Relaxed structures: NiO

A uniaxial stress strained a sheet of NiO in its plane, at right angles to a shortest lattice vector. Positive strain is tensile. The atoms and the rest of the lattice relaxed, so that the only stress is the imposed one.

A sheet of NiO, -1.6% uniaxial strain in its plane, at right angles to a shortest lattice vector, spin-polarized, relaxed in PBE (VASP):
2
Lattice="2.6691 0 0 0 2.735 0 0 0 15.2177" pbc="T T F"
O 0 0 7.609
Ni 1.335 1.368 7.609

A sheet of NiO, -0.8% uniaxial strain in its plane, at right angles to a shortest lattice vector, spin-polarized, relaxed in PBE (VASP):
2
Lattice="2.6908 0 0 0 2.7239 0 0 0 15.2177" pbc="T T F"
O 0 0 7.609
Ni 1.345 1.362 7.609

A sheet of NiO, +0.8% uniaxial strain in its plane, at right angles to a shortest lattice vector, spin-polarized, relaxed in PBE (VASP):
2
Lattice="2.7342 0 0 0 2.7011 0 0 0 15.2177" pbc="T T F"
O 0 0 7.609
Ni 1.367 1.351 7.609

A sheet of NiO, +1.6% uniaxial strain in its plane, at right angles to a shortest lattice vector, spin-polarized, relaxed in PBE (VASP):
2
Lattice="2.7559 0 0 0 2.6898 0 0 0 15.2177" pbc="T T F"
O 0 0 7.609
Ni 1.378 1.345 7.609

A sheet of NiO, +1.6% uniaxial strain in its plane, at right angles to a shortest lattice vector, other dimensions held, spin-polarized, relaxed in PBE (VASP):
2
Lattice="2.7559 0 0 0 2.7125 0 0 0 15.2177" pbc="T T F"
O 0 0 7.609
Ni 1.378 1.356 7.609
